Monoclinic RuIrSi2 from first principles

RuIrSi2 was modelled from RuNiSi2 (P21; itself made from CoSi by substitution) by replacing Ni by Ir.

Structure relaxed by PBEsol in the program VASP. Relaxed separately: the machine-learned potential MACE-MPA-0.

Computing times, on virtual CPUs of a shared server
Method | k-points | One run
PBEsol (VASP) | 9×9×9 | 3.7 min on 1 CPU
LAK (VASP) | 9×9×9 | 3.1 min on 8 CPUs
MACE-MPA-0 | n/a | under 1 s on 1 CPU
One run is the wall time to compute the 8-atom cell from scratch, at fixed geometry with those k-points, plus any analysis of its bands, orbitals and charges, which differs between methods.

The density of states is a broadened average over interpolated bands, and can be 20% or more from the value at the Fermi level itself.

The crystal is monoclinic (P21). Its primitive cell in JSON:
{"lattice_angstrom": [[0.0058, 4.7163, 0.0], [0.0, 0.0, 4.7], [4.697, 0.0074, 0.0]], "species": ["Si", "Si", "Si", "Si", "Ir", "Ir", "Ru", "Ru"], "fractional": [[0.9051, 0.3396, 0.3442], [0.0949, 0.8396, 0.6558], [0.4153, 0.6586, 0.1633], [0.5847, 0.1586, 0.8367], [0.1018, 0.3576, 0.8575], [0.8982, 0.8576, 0.1425], [0.6109, 0.6443, 0.6465], [0.3891, 0.1443, 0.3535]]}

Property | PBEsol | MACE-MPA-0
Formation energy (eV/atom) | −0.642 | −0.635
Volume per atom (Å³) | 13.01 | 13.08
Bulk modulus (GPa) | n/a | 281
Density of states at E_F (states/eV per atom) | 0.68 | n/a

It has no band gap in PBEsol, and the states at the Fermi level are mainly Ru d and Ir d.

At 0 K, MACE-MPA-0 finds no imaginary vibration in a supercell of 64 atoms.